Relaxed structures: Ti2Se3

One point defect at a time was put into Ti2Se3: Ti vacancy (site 1 of 3); Ti vacancy (site 2 of 3). The perfect cell has 40 atoms. Its lattice was held, and the atoms relaxed.

Ti2Se3 (P-31c), relaxed in r2SCAN (VASP):
{"group": "P-31c", "cell": {"a": 6.261, "c": 11.985}, "sites": [["Se", "12i", 0.0052, 0.3328, 0.1277], ["Ti", "2b", 0, 0, 0], ["Ti", "2d", "1/3", "2/3", 0.75], ["Ti", "4f", "1/3", "2/3", 0.5052]]}

Ti2Se3 (P-31c), relaxed in PBEsol (GPAW):
{"group": "P-31c", "cell": {"a": 6.121, "c": 11.907}, "sites": [["Se", "12i", 0.0099, 0.3339, 0.6305], ["Ti", "2b", 0, 0, 0], ["Ti", "2c", "1/3", "2/3", 0.25], ["Ti", "4f", "1/3", "2/3", 0.0051]]}

A neutral Ti vacancy (site 1 of 3) in Ti2Se3 (P-31c), 40-atom cell, relaxed in r2SCAN (VASP):
{"group": "P-3", "cell": {"a": 6.261, "c": 23.97}, "sites": [["Se", "6g", 0.0032, 0.3375, 0.0624], ["Se", "6g", 0.0039, 0.3336, 0.8131], ["Se", "6g", 0.005, 0.3322, 0.3143], ["Se", "6g", 0.0054, 0.6726, 0.4362], ["Ti", "1b", 0, 0, 0.5], ["Ti", "2c", 0, 0, 0.2495], ["Ti", "2d", "1/3", "2/3", 0.12], ["Ti", "2d", "1/3", "2/3", 0.2481], ["Ti", "2d", "1/3", "2/3", 0.5027], ["Ti", "2d", "1/3", "2/3", 0.6249], ["Ti", "2d", "1/3", "2/3", 0.7472], ["Ti", "2d", "1/3", "2/3", 0.9998]]}

A neutral Ti vacancy (site 1 of 3) in Ti2Se3 (P-31c), 40-atom cell, relaxed in PBEsol (GPAW):
{"group": "P-3", "cell": {"a": 6.121, "c": 23.815}, "sites": [["Se", "6g", 0.0021, 0.6728, 0.9371], ["Se", "6g", 0.009, 0.3354, 0.8154], ["Se", "6g", 0.0095, 0.3332, 0.315], ["Se", "6g", 0.0099, 0.6759, 0.4347], ["Ti", "1b", 0, 0, 0.5], ["Ti", "2c", 0, 0, 0.2488], ["Ti", "2d", "1/3", "2/3", 0.0008], ["Ti", "2d", "1/3", "2/3", 0.1201], ["Ti", "2d", "1/3", "2/3", 0.2472], ["Ti", "2d", "1/3", "2/3", 0.5026], ["Ti", "2d", "1/3", "2/3", 0.6253], ["Ti", "2d", "1/3", "2/3", 0.7478]]}

A neutral Ti vacancy (site 2 of 3) in Ti2Se3 (P-31c), 40-atom cell, relaxed in r2SCAN (VASP):
{"group": "P312", "cell": {"a": 6.261, "c": 23.97}, "sites": [["Se", "6l", 0.0058, 0.3328, 0.688], ["Se", "6l", 0.0062, 0.3332, 0.1907], ["Se", "6l", 0.3327, 0.0054, 0.4393], ["Se", "6l", 0.3344, 0.001, 0.9356], ["Ti", "1d", "1/3", "2/3", 0.5], ["Ti", "2g", 0, 0, 0.1241], ["Ti", "2g", 0, 0, 0.3755], ["Ti", "2h", "1/3", "2/3", 0.1241], ["Ti", "2h", "1/3", "2/3", 0.3782], ["Ti", "2i", "2/3", "1/3", 0.1288], ["Ti", "2i", "2/3", "1/3", 0.2512], ["Ti", "2i", "2/3", "1/3", 0.3728]]}

A neutral Ti vacancy (site 2 of 3) in Ti2Se3 (P-31c), 40-atom cell, relaxed in PBEsol (GPAW):
{"group": "P312", "cell": {"a": 6.121, "c": 23.815}, "sites": [["Se", "6l", 0.0094, 0.3331, 0.1897], ["Se", "6l", 0.0099, 0.3341, 0.6905], ["Se", "6l", 0.3337, 0.0096, 0.44], ["Se", "6l", 0.3359, 0.0024, 0.9399], ["Ti", "1d", "1/3", "2/3", 0.5], ["Ti", "2g", 0, 0, 0.1217], ["Ti", "2g", 0, 0, 0.3746], ["Ti", "2h", "1/3", "2/3", 0.1218], ["Ti", "2h", "1/3", "2/3", 0.3773], ["Ti", "2i", "2/3", "1/3", 0.1261], ["Ti", "2i", "2/3", "1/3", 0.2492], ["Ti", "2i", "2/3", "1/3", 0.3721]]}
